Relaxed structures: TiTe2

In TiTe2, one Ti atom in 9 was replaced by Cr, Pt or Au. All runs used one cell of 27 atoms, in which the atoms and the lattice relaxed.

TiTe2 (P-3m1), relaxed in rev-vdW-DF2 (VASP):
{"group": "P-3m1", "cell": {"a": 3.753, "c": 6.519}, "sites": [["Te", "2d", "1/3", "2/3", 0.2641], ["Ti", "1a", 0, 0, 0]]}

TiTe2 (P-3m1), relaxed in r2SCAN+rVV10 (VASP):
{"group": "P-3m1", "cell": {"a": 3.791, "c": 6.607}, "sites": [["Te", "2d", "1/3", "2/3", 0.2568], ["Ti", "1a", 0, 0, 0]]}

Cr substituting for Ti in TiTe2 (P-3m1), 1 in 9, spin-polarized, relaxed in rev-vdW-DF2 (VASP):
{"group": "R-3m", "cell": {"a": 11.259, "c": 19.503}, "sites": [["Cr", "3a", 0, 0, 0], ["Te", "18h", 0.1094, 0.2187, 0.9131], ["Te", "18h", 0.111, 0.5555, 0.2452], ["Te", "18h", 0.111, 0.5555, 0.9121], ["Ti", "6c", 0, 0, 0.3329], ["Ti", "18f", 0, 0.3321, 0]]}

Pt substituting for Ti in TiTe2 (P-3m1), 1 in 9, relaxed in rev-vdW-DF2 (VASP):
27
Lattice="5.6502 3.263 -6.4978 5.6547 -3.2626 6.5016 -0.0025 -6.5277 -6.5007" pbc="T T T"
Te 3.773 -2.171 -8.258
Te 5.648 0.971 -8.286
Te 5.608 -5.423 -8.211
Te 7.497 -2.177 -8.234
Te 1.863 -5.415 -8.129
Te 9.486 -5.487 -7.96
Ti 3.71 -6.545 -6.459
Ti 7.36 -6.536 -6.462
Ti 5.639 -3.26 -6.485
Ti 9.324 -3.123 -6.483
Ti 3.79 0.027 -6.511
Ti 7.485 0.062 -6.483
Pt 5.765 3.045 -6.483
Te 3.733 -4.325 -4.775
Te 7.48 -4.314 -4.762
Te 5.629 -1.058 -4.779
Te 5.627 -5.384 -1.706
Te 3.734 -2.153 -1.69
Te 7.511 -2.144 -1.693
Ti 7.611 -6.392 -0.006
Ti 5.636 -3.262 0.016
Te 5.64 -7.707 1.493
Te 7.525 -4.317 1.743
Te 9.39 -1.069 1.659
Te 3.769 -4.329 1.765
Te 1.967 -1.155 1.818
Te 5.625 -1.102 1.789

Au substituting for Ti in TiTe2 (P-3m1), 1 in 9, relaxed in rev-vdW-DF2 (VASP):
27
Lattice="5.7003 3.2911 -6.3917 5.7082 -3.2605 6.4132 -0.0304 -6.5737 -6.4132" pbc="T T T"
Te 3.822 -2.186 -8.157
Te 5.658 0.918 -8.16
Te 1.985 -5.389 -8.113
Te 5.688 -5.426 -8.133
Te 7.547 -2.178 -8.129
Te 9.468 -5.463 -7.904
Ti 3.825 -6.555 -6.414
Ti 5.688 -3.269 -6.385
Ti 9.397 -3.127 -6.391
Ti 7.561 0.053 -6.391
Au 5.809 3.087 -6.391
Te 3.765 -4.357 -4.715
Te 7.552 -4.336 -4.684
Te 5.674 -1.06 -4.696
Te 5.666 -5.425 -1.706
Te 3.768 -2.161 -1.693
Te 7.578 -2.156 -1.675
Ti 7.667 -6.435 -0.025
Ti 5.674 -3.277 -0.005
Ti 9.452 -3.306 0.024
Ti 7.457 0 0.049
Te 5.684 -7.648 1.514
Te 7.542 -4.355 1.743
Te 3.8 -4.342 1.739
Te 9.361 -1.13 1.723
Te 2.063 -1.157 1.77
Te 5.669 -1.12 1.767

Au substituting for Ti in TiTe2 (P-3m1), 1 in 9, relaxed in vdW-DF3-opt1 (Quantum ESPRESSO):
27
Lattice="5.6769 3.2775 -6.3471 5.6843 -3.2536 6.3647 -0.0244 -6.5495 -6.3647" pbc="T T T"
Te 1.976 -5.373 -8.062
Te 5.663 -5.411 -8.078
Te 3.806 -2.181 -8.101
Te 7.519 -2.173 -8.076
Te 5.639 0.906 -8.119
Te 9.429 -5.442 -7.868
Ti 3.808 -6.537 -6.362
Ti 5.665 -3.26 -6.341
Ti 9.363 -3.123 -6.346
Ti 7.534 0.045 -6.346
Au 5.786 3.073 -6.346
Te 3.752 -4.344 -4.673
Te 5.653 -1.059 -4.658
Te 7.526 -4.324 -4.646
Te 5.646 -5.41 -1.699
Te 3.754 -2.156 -1.687
Te 7.55 -2.151 -1.672
Ti 7.633 -6.419 -0.023
Ti 5.655 -3.267 -0.004
Ti 9.421 -3.296 0.017
Ti 7.43 0 0.043
Te 5.662 -7.617 1.523
Te 3.787 -4.328 1.731
Te 7.518 -4.34 1.733
Te 9.329 -1.127 1.716
Te 2.059 -1.161 1.774
Te 5.649 -1.117 1.756

Au substituting for Ti in TiTe2 (P-3m1), 1 in 9, relaxed in r2SCAN+rVV10 (VASP):
27
Lattice="5.7676 3.3299 -6.4794 5.7614 -3.2703 6.5033 -0.0485 -6.6247 -6.5033" pbc="T T T"
Te 2.04 -5.411 -8.258
Te 5.79 -5.453 -8.2
Te 3.88 -2.155 -8.212
Te 7.629 -2.179 -8.19
Te 5.695 1.024 -8.124
Te 9.544 -5.507 -7.984
Ti 3.875 -6.566 -6.562
Ti 1.984 -3.231 -6.572
Ti 5.763 -3.272 -6.465
Ti 9.514 -3.175 -6.478
Ti 7.649 0.056 -6.478
Au 5.818 3.227 -6.478
Te 3.805 -4.386 -4.85
Te 7.636 -4.355 -4.783
Te 5.744 -1.063 -4.79
Te 5.708 -5.468 -1.695
Te 3.803 -2.183 -1.687
Te 7.65 -2.167 -1.628
Ti 5.706 -3.305 -0.012
Ti 9.503 -3.316 0.084
Ti 7.56 -0.012 0.094
Te 5.751 -7.696 1.506
Te 2.02 -1.098 1.647
Te 3.827 -4.374 1.712
Te 7.581 -4.419 1.722
Te 5.681 -1.116 1.734
Te 9.42 -1.15 1.781
